La4Li4SiGe3 (C2)

La4Li4SiGe3 was built from LaZnSi (I-4m2) by replacing 75% of the Si by Ge in an ordered pattern, then replacing Zn by Li.

Method
Our DFT code relaxed the cell in PBEsol, with our DFT code's soft PAW datasets, plane waves to 420 eV, Gaussian smearing of 0.1 eV. A copy was also relaxed with the hybrid HSE06 (our DFT code) and the machine-learned potential PET-MAD-S 1.6.

Computing times, on virtual CPUs of a shared AMD EPYC server
Method | k-points | One run
PBEsol (our DFT code) | 6×6×6 | 2.3 min on 1 CPU
r2SCAN (our DFT code) | 6×6×6 | 1.9 min on 1 CPU
HSE06 (our DFT code) | 6×6×6 | 83 s on 8 CPUs
HSE12 (our DFT code) | 6×6×6 | 2 min on 8 CPUs
PET-MAD-S 1.6 | n/a | under 1 s on 1 CPU
One run is the wall time to compute the 12-atom cell from scratch, at fixed geometry with those k-points, plus any analysis of its bands, orbitals and charges, which differs between methods.

HSE06 tends to make a metal's bands too wide and its moments too large, so a GGA is often nearer to measurement. The density of states is a broadened average over interpolated bands, and can be 20% or more from the value at the Fermi level itself.

Structure
The crystal is monoclinic (C2). Its primitive cell in fractional coordinates:
a, b, c = 6.245, 6.244, 7.718 Å; α, β, γ = 90.01°, 113.86°, 89.98°
Ge 0.0877 0.75 0.6753
Ge 0.5895 0.25 0.679
Ge 0.4097 0.25 0.3195
Si 0.9133 0.75 0.3265
Li 0.0886 0.5037 0.176
Li 0.5873 0.9963 0.176
Li 0.4061 0.0052 0.8242
Li 0.918 0.4948 0.8242
La 0.9977 0.9978 0.0013
La 0.5035 0.5022 0.0013
La 0.5009 0.75 0.5018
La 0.9975 0.25 0.4951

Properties
Property | Method and value
Formation energy (eV/atom) | PBEsol gives −0.446, HSE06 gives −0.517, PET-MAD-S 1.6 gives −0.545
Volume per atom (Å³) | PBEsol gives 22.94, HSE06 gives 23.72, PET-MAD-S 1.6 gives 23.32
Bulk modulus (GPa) | PBEsol gives 52, PET-MAD-S 1.6 gives 50
Density of states within 0.4 eV of E_F (states/eV per atom) | PBEsol gives 0.83, HSE06 gives 0.50

It has no band gap in PBEsol. It has none in HSE06 or HSE12 either. PBEsol in the program GPAW has no result, as it didn't converge within the allowed steps.

Stability
At 0 K, PBEsol finds no imaginary vibration at the zone centre.